Crystal record: MgMoO4 (Cmcm)

This crystal was derived from MgCrO4 (Cmcm) by replacing Cr by Mo.

VASP relaxed the cell in PBEsol, with PBE PAW potentials (O, Mg, Mo_sv), a 520 eV cutoff, Gaussian smearing of 0.02 eV. That geometry also served for the hybrid HSEsol (VASP) and r2SCAN (VASP). A copy was also relaxed with the machine-learned potential SevenNet-l3i5.

Computing times, on virtual CPUs of a shared server
Method | k-points | One run
PBEsol (VASP) | 6×6×4 | 3 min on 1 CPU
r2SCAN (VASP) | 6×6×4 | 4.9 min on 2 CPUs
HSEsol (VASP) | 3×3×3 | 5.1 min on 8 CPUs
SevenNet-l3i5 | n/a | 1.5 s on 1 CPU
One run is the wall time to compute the 12-atom cell from scratch, at fixed geometry with those k-points, plus any analysis of its bands, orbitals and charges, which differs between methods.

The crystal is orthorhombic (Cmcm). Its primitive cell in POSCAR format:
MgMoO4
1.0
2.8658 -4.3084 0
2.8658 4.3084 0
0 0 6.3573
O Mg Mo
8 2 2
Direct
0.735 0.7823 0.75
0.265 0.2177 0.25
0.7823 0.735 0.25
0.2177 0.265 0.75
0.2374 0.7626 0.9707
0.7626 0.2374 0.4707
0.7626 0.2374 0.0293
0.2374 0.7626 0.5293
0 0 0
0 0 0.5
0.3563 0.6437 0.75
0.6437 0.3563 0.25

Mg has 6 O at 2.05 to 2.12 Å; Mo has 4 O at 1.74 to 1.81 Å.

At 0 K, SevenNet-l3i5 finds no imaginary vibration in a supercell of 48 atoms.

Property | Method and value
Band gap (eV) | PBEsol gives 3.93, HSEsol gives 5.38, r2SCAN gives 4.28
Formation energy (eV/atom) | PBEsol gives −2.371
Volume per atom (Å³) | PBEsol gives 13.08, SevenNet-l3i5 gives 13.89
Bulk modulus (GPa) | SevenNet-l3i5 gives 55
Harmonic-mean hole mass (m_e) | PBEsol gives 1.35

In PBEsol the gap is nearly direct; the valence edge is mainly O p; the conduction edge is mainly Mo d.